Relaxed structures: Zn2SeTe

In Zn2SeTe, one Te atom in 8 was replaced by Sb or Bi. All runs used one cell of 32 atoms, in which the atoms and the lattice relaxed.

Sb substituting for Te in Zn2SeTe (P-4m2), 1 in 8, relaxed in PBEsol (VASP):
{"group": "I-42m", "cell": {"a": 11.703, "c": 11.719}, "sites": [["Sb", "2a", 0, 0, 0], ["Se", "16j", 0.0002, 0.2505, 0.749], ["Te", "2b", 0, 0, 0.5], ["Te", "4c", 0, 0.5, 0], ["Te", "8i", 0.2489, 0.2489, 0.9996], ["Zn", "8i", 0.1216, 0.1216, 0.866], ["Zn", "8i", 0.1255, 0.1255, 0.3657], ["Zn", "16j", 0.1246, 0.3743, 0.134]]}

Bi substituting for Te in Zn2SeTe (P-4m2), 1 in 8, relaxed in PBEsol (VASP):
{"group": "I-42m", "cell": {"a": 11.718, "c": 11.757}, "sites": [["Bi", "2a", 0, 0, 0], ["Se", "16j", 0.0003, 0.2513, 0.2522], ["Te", "2b", 0, 0, 0.5], ["Te", "4c", 0, 0.5, 0], ["Te", "8i", 0.2488, 0.2488, 0.9999], ["Zn", "8i", 0.1242, 0.1242, 0.8617], ["Zn", "8i", 0.1255, 0.1255, 0.3665], ["Zn", "16j", 0.1241, 0.3744, 0.1335]]}
